Cubic K3RbNa4Te4 from first principles

K3RbNa4Te4 was derived from RbNaTe (F-43m; itself made from Rb2Te by substitution) by replacing 75% of the Rb by K in an ordered pattern.

How was it computed?
VASP relaxed the cell in PBEsol, with PBE PAW potentials (Na_pv, K_sv, Rb_sv, Te), a 450 eV cutoff, Gaussian smearing of 0.02 eV. A copy was also relaxed with the machine-learned potential SevenNet-0+D3(BJ).

Computing times, on virtual CPUs of a shared server
Method | k-points | One run
PBEsol (VASP) | 3×3×3 | not given
r2SCAN (GPAW) | 3×3×3 | 2.9 min on 2 CPUs
SevenNet-0+D3(BJ) | n/a | under 1 s on 1 CPU
One run is the wall time to compute the 12-atom cell from scratch, at fixed geometry with those k-points, plus any analysis of its bands, orbitals and charges, which differs between methods.

Spin-orbit coupling is left out of the properties listed below, though the crystal holds Te.

Where are the atoms?
The crystal is cubic (P-43m). Its primitive cell in JSON:
{"lattice_angstrom": [[-7.7734, 0.0, 0.0], [0.0, 0.0, 7.7734], [0.0, 7.7734, 0.0]], "species": ["Na", "Na", "Na", "Na", "K", "K", "K", "Rb", "Te", "Te", "Te", "Te"], "fractional": [[0.25, 0.75, 0.75], [0.25, 0.25, 0.25], [0.75, 0.75, 0.25], [0.75, 0.25, 0.75], [0.75, 0.25, 0.25], [0.75, 0.75, 0.75], [0.25, 0.25, 0.75], [0.25, 0.75, 0.25], [0.9958, 0.0042, 0.9958], [0.9958, 0.4958, 0.5042], [0.5042, 0.0042, 0.5042], [0.5042, 0.4958, 0.9958]]}

What is known of its stability?
At 0 K, PBEsol finds no imaginary vibration at the zone centre.

What does the calculation predict?
Method | Band gap (eV) | Volume per atom (Å³) | Mean static permittivity | Bulk modulus (GPa)
PBEsol | 2.00 | 39.14 | 7.5 | 17
SevenNet-0+D3(BJ) | n/a | 38.77 | n/a | 15

In PBEsol the gap is nearly direct in this ordered cell; the valence edge is mainly Te p; the conduction edge is mainly Te s and Na s. r2SCAN in the program GPAW disagrees on the band gap, giving 2.57 eV.